SrCa3Sc2Ru2O12 (R3)

This crystal was modelled from Sr2LaRuO6 (R-3; itself made from Ba2LaRuO6 by substitution) by replacing La by Sc, then replacing 75% of the Sr by Ca in an ordered pattern.

We optimised the atoms and lattice with plane-wave PBE in VASP, keeping the symmetry. For comparison we relaxed it with the machine-learned potential SevenNet-l3i5.

Computing times, on virtual CPUs of a shared server
Method | k-points | One run
PBE (VASP) | 4×4×4 | 5.2 min on 8 CPUs
SevenNet-l3i5 | n/a | 1.4 s on 1 CPU
One run is the wall time to compute the 20-atom cell from scratch, at fixed geometry with those k-points, plus any analysis of its bands, orbitals and charges, which differs between methods.

The spins were started parallel, and another order may lie lower.

The crystal is trigonal, R3 (No. 146, hexagonal axes), with a = 5.636 Å, c = 27.208 Å. Its sites are O 9b (0.5940, 0.0193, 0.1260), 9b (0.3174, 0.2183, 0.2922), 9b (0.3464, 0.0900, 0.0440), 9b (0.0810, 0.3201, 0.2090); Ca 3a (0, 0, 0.8687), 3a (0, 0, 0.3678), 3a (0, 0, 0.1261); Sr 3a (0, 0, 0.6242); Ru 3a (0, 0, 0.7506), 3a (0, 0, 0.2494); Sc 3a (0, 0, 0.0007), 3a (0, 0, 0.4987). Sr has 3 O at 2.48 Å; Sc has 6 O at 2.08 to 2.12 Å; Ru has 6 O at 1.96 to 1.97 Å.

At 0 K, SevenNet-l3i5 finds no imaginary vibration in a supercell of 80 atoms.

Property | Method and value
Band gap (eV) | PBE gives 0.13
Formation energy (eV/atom) | PBE gives −2.481, SevenNet-l3i5 gives −2.453
Spin moment per atom (μB) | PBE gives 0.30
Volume per atom (Å³) | PBE gives 12.47, SevenNet-l3i5 gives 12.56
Bulk modulus (GPa) | SevenNet-l3i5 gives 142

The PBE gap is so narrow that the bands may be crossed or inverted. In Quantum ESPRESSO, PBE converged to another spin state.